Relaxed structures: TiVO4

In TiVO4, every V atom was replaced by Ta or W. Each began in the structure of TiVO4, and the atoms and the lattice relaxed within its symmetry.

TiVO4 (C2/m), spin-polarized, relaxed in r2SCAN (VASP):
{"group": "C2/m", "cell": {"a": 12.189, "b": 3.738, "c": 6.454, "beta": 107.0}, "sites": [["O", "4i", 0.0576, 0, 0.8713], ["O", "4i", 0.1342, 0, 0.5142], ["O", "4i", 0.1407, 0.5, 0.2131], ["O", "4i", 0.2381, 0.5, 0.8552], ["Ti", "4i", 0.1008, 0, 0.1986], ["V", "4i", 0.1977, 0, 0.7827]]}

TiVO4 (C2/m), spin-polarized, relaxed in PBEsol (VASP):
{"group": "C2/m", "cell": {"a": 12.114, "b": 3.712, "c": 6.443, "beta": 107.19}, "sites": [["O", "4i", 0.0584, 0, 0.8704], ["O", "4i", 0.1344, 0, 0.5135], ["O", "4i", 0.1418, 0.5, 0.2109], ["O", "4i", 0.2349, 0.5, 0.8528], ["Ti", "4i", 0.1013, 0, 0.202], ["V", "4i", 0.1964, 0, 0.7847]]}

TiTaO4 (C2/m), spin-polarized, relaxed in PBEsol (VASP) (doubtful):
{"group": "C2/m", "cell": {"a": 12.536, "b": 3.843, "c": 6.68, "beta": 108.51}, "sites": [["O", "4i", 0.0629, 0, 0.849], ["O", "4i", 0.1308, 0.5, 0.1719], ["O", "4i", 0.1432, 0, 0.4861], ["O", "4i", 0.2315, 0.5, 0.8465], ["Ta", "4i", 0.1986, 0, 0.7696], ["Ti", "4i", 0.0939, 0, 0.1731]]}

TiWO4 (C2/m), relaxed in r2SCAN (VASP):
{"group": "C2/m", "cell": {"a": 12.436, "b": 3.944, "c": 6.425, "beta": 109.97}, "sites": [["O", "4i", 0.0612, 0, 0.8594], ["O", "4i", 0.1288, 0.5, 0.1829], ["O", "4i", 0.1428, 0, 0.5136], ["O", "4i", 0.2241, 0.5, 0.813], ["Ti", "4i", 0.0966, 0, 0.2166], ["W", "4i", 0.2119, 0, 0.8258]]}

TiWO4 (C2/m), relaxed in PBEsol (VASP):
{"group": "C2/m", "cell": {"a": 12.375, "b": 3.942, "c": 6.372, "beta": 109.92}, "sites": [["O", "4i", 0.0598, 0, 0.8531], ["O", "4i", 0.1274, 0.5, 0.1775], ["O", "4i", 0.1455, 0, 0.5107], ["O", "4i", 0.2218, 0.5, 0.8125], ["Ti", "4i", 0.098, 0, 0.2102], ["W", "4i", 0.2115, 0, 0.8239]]}

TiWO4 (C2/m), held on the lattice of TiVO4, relaxed in r2SCAN (VASP):
{"group": "C2/m", "cell": {"a": 12.189, "b": 3.738, "c": 6.452, "beta": 106.99}, "sites": [["O", "4i", 0.0578, 0, 0.8338], ["O", "4i", 0.1242, 0.5, 0.1704], ["O", "4i", 0.1472, 0, 0.4876], ["O", "4i", 0.23, 0.5, 0.8558], ["Ti", "4i", 0.0945, 0, 0.1682], ["W", "4i", 0.2013, 0, 0.7705]]}

TiWO4 (C2/m), held on the lattice of TiVO4, relaxed in PBEsol (VASP):
{"group": "C2/m", "cell": {"a": 12.114, "b": 3.711, "c": 6.444, "beta": 107.2}, "sites": [["O", "4i", 0.0549, 0, 0.8275], ["O", "4i", 0.1231, 0.5, 0.158], ["O", "4i", 0.1495, 0, 0.4879], ["O", "4i", 0.2301, 0.5, 0.8555], ["Ti", "4i", 0.0975, 0, 0.1759], ["W", "4i", 0.2012, 0, 0.7754]]}
